Relaxed structures: RbCaBrI2

Films of RbCaBrI2 with (010) faces were cut to different thicknesses. Each has the bulk's composition, and bare surfaces. Indices refer to the conventional cell of the ordered crystal (P21/m). The in-plane lattice was held at the bulk's, and all atoms relaxed.

RbCaBrI2 (P21/m), relaxed in PBEsol:
{"group": "P2_1/m", "cell": {"a": 9.372, "b": 4.617, "c": 9.549, "beta": 98.85}, "sites": [["Br", "2e", 0.0597, 0.75, 0.7013], ["Ca", "2e", 0.3406, 0.75, 0.8357], ["I", "2e", 0.3186, 0.25, 0.0589], ["I", "2e", 0.4083, 0.25, 0.6378], ["Rb", "2e", 0.1938, 0.75, 0.3728]]}

RbCaBrI2 (P21/m), relaxed in r2SCAN:
{"group": "P2_1/m", "cell": {"a": 9.507, "b": 4.688, "c": 9.694, "beta": 99.28}, "sites": [["Br", "2e", 0.059, 0.75, 0.7016], ["Ca", "2e", 0.3397, 0.75, 0.834], ["I", "2e", 0.3185, 0.25, 0.0569], ["I", "2e", 0.4047, 0.25, 0.6371], ["Rb", "2e", 0.1944, 0.75, 0.3695]]}

The (010) surface of RbCaBrI2 (P21/m), 4.6 Å film, relaxed in HSE06:
10
Lattice="10.0181 -0.0801 0 -1.5996 9.3496 0 0 0 15.3089" pbc="T T F"
I 5.345 4.349 5.563
I 0.316 3.463 6.136
Br 1.768 8.08 6.758
Ca 7.533 3.436 7.32
Rb 3.421 1.961 7.621
Rb 4.997 7.308 7.688
Ca 0.886 5.834 7.989
Br 6.65 1.19 8.551
I 8.103 5.806 9.173
I 3.073 4.921 9.746

The (010) surface of RbCaBrI2 (P21/m), 4.6 Å film, relaxed in PBEsol:
10
Lattice="9.5491 0.004 0 -1.4457 9.2597 0 0 0 15.3089" pbc="T T F"
I 4.896 4.319 5.704
I 0.154 3.246 6.203
Br 1.819 8.001 6.548
Ca 7.022 3.568 7.584
Rb 4.968 7.448 7.553
Ca 1.081 5.695 7.725
Rb 3.136 1.815 7.756
Br 6.285 1.262 8.761
I 7.95 6.018 9.106
I 3.207 4.944 9.605

The (010) surface of RbCaBrI2 (P21/m), 4.6 Å film, relaxed in r2SCAN:
10
Lattice="9.6899 -0.0324 0 -1.5024 9.3884 0 0 0 15.3089" pbc="T T F"
I 4.998 4.343 5.666
I 0.17 3.309 6.184
Br 1.803 8.097 6.555
Rb 5.007 7.521 7.545
Ca 7.143 3.571 7.551
Rb 3.181 1.835 7.764
Ca 1.045 5.785 7.758
Br 6.384 1.259 8.754
I 8.017 6.047 9.125
I 3.19 5.012 9.643

The (010) surface of RbCaBrI2 (P21/m), 6.9 Å film, relaxed in HSE06:
15
Lattice="10.0181 -0.0801 0 -1.5996 9.3496 0 0 0 17.6179" pbc="T T F"
Br 1.707 7.558 4.915
Rb 4.846 7.695 6.201
I 5.864 4.171 6.496
I 0.078 2.931 6.683
Ca 0.547 5.885 6.656
Br 6.554 0.605 8.809
Rb 3.459 2.447 8.809
Ca 7.672 3.236 8.809
I 2.709 6.091 8.809
I 8.506 6.635 8.809
I 0.078 2.931 10.935
Ca 0.547 5.885 10.962
I 5.864 4.171 11.122
Rb 4.846 7.695 11.417
Br 1.707 7.558 12.703

The (010) surface of RbCaBrI2 (P21/m), 6.9 Å film, relaxed in PBEsol:
15
Lattice="9.5491 0.004 0 -1.4457 9.2597 0 0 0 17.6179" pbc="T T F"
Br 1.652 7.533 4.973
Rb 4.725 7.678 6.263
I 5.616 4.184 6.497
I 0.182 2.884 6.708
Ca 0.531 5.831 6.675
Br 6.281 0.658 8.809
Rb 3.298 2.463 8.809
Ca 7.369 3.268 8.809
I 2.658 6.085 8.809
I 8.034 6.637 8.809
I 0.182 2.884 10.91
Ca 0.531 5.831 10.942
I 5.616 4.184 11.121
Rb 4.725 7.678 11.355
Br 1.652 7.533 12.645

The (010) surface of RbCaBrI2 (P21/m), 6.9 Å film, relaxed in r2SCAN:
15
Lattice="9.6899 -0.0324 0 -1.5024 9.3884 0 0 0 17.6179" pbc="T T F"
Br 1.658 7.635 4.934
Rb 4.808 7.761 6.219
I 5.646 4.18 6.465
I 0.141 2.949 6.673
Ca 0.544 5.919 6.656
Br 6.378 0.637 8.809
Rb 3.302 2.438 8.809
Ca 7.429 3.282 8.809
I 2.688 6.169 8.809
I 8.155 6.718 8.809
I 0.141 2.949 10.945
Ca 0.544 5.919 10.961
I 5.646 4.18 11.153
Rb 4.808 7.761 11.399
Br 1.658 7.635 12.684

The (010) surface of RbCaBrI2 (P21/m), 9.2 Å film, relaxed in HSE06:
20
Lattice="10.0181 -0.0801 0 -1.5996 9.3496 0 0 0 19.9268" pbc="T T F"
Br 2.694 7.095 5.439
Rb 6.021 7.121 6.423
I 5.224 3.589 6.474
I 0.588 2.304 7.04
Ca 2.28 4.862 6.976
Rb 3.749 0.25 7.954
I -0.87 5.987 8.309
Br 7.296 0.241 8.581
Ca 7.869 2.973 8.646
I 3.15 6.273 9.469
I 5.268 2.996 10.457
Ca 0.549 6.297 11.281
Br 1.122 9.028 11.346
I 9.288 3.283 11.618
Rb 4.67 9.02 11.973
I 7.831 6.966 12.887
Ca 6.139 4.408 12.951
Rb 2.398 2.149 13.504
I 3.195 5.681 13.453
Br 5.724 2.175 14.488

The (010) surface of RbCaBrI2 (P21/m), 9.2 Å film, relaxed in PBEsol:
20
Lattice="9.5491 0.004 0 -1.4457 9.2597 0 0 0 19.9268" pbc="T T F"
Br 2.535 7.089 5.53
I 5.047 3.624 6.538
Rb 5.78 7.124 6.483
I 0.553 2.316 7.039
Ca 2.143 4.907 7.106
Rb 3.53 0.288 8.007
I -0.741 5.95 8.379
Br 6.999 0.302 8.617
Ca 7.442 3.028 8.633
I 3.247 6.346 9.47
I 4.856 2.917 10.457
Ca 0.662 6.235 11.294
Br 1.104 8.962 11.31
I 8.845 3.313 11.548
Rb 4.573 8.976 11.92
Ca 5.96 4.357 12.821
I 7.55 6.948 12.887
Rb 2.323 2.14 13.444
I 3.057 5.639 13.389
Br 5.568 2.175 14.397

The (010) surface of RbCaBrI2 (P21/m), 9.2 Å film, relaxed in r2SCAN:
20
Lattice="9.6899 -0.0324 0 -1.5024 9.3884 0 0 0 19.9268" pbc="T T F"
Br 2.555 7.173 5.46
Rb 5.867 7.228 6.408
I 5.121 3.664 6.471
I 0.565 2.364 6.995
Ca 2.18 4.971 7.05
Rb 3.581 0.281 7.983
I -0.796 6.05 8.362
Br 7.105 0.291 8.593
Ca 7.547 3.041 8.612
I 3.254 6.413 9.459
I 4.933 2.943 10.468
Ca 0.64 6.315 11.315
Br 1.083 9.065 11.334
I 8.984 3.306 11.565
Rb 4.607 9.075 11.944
Ca 6.008 4.385 12.876
I 7.622 6.992 12.931
Rb 2.321 2.128 13.519
I 3.066 5.692 13.455
Br 5.633 2.183 14.466
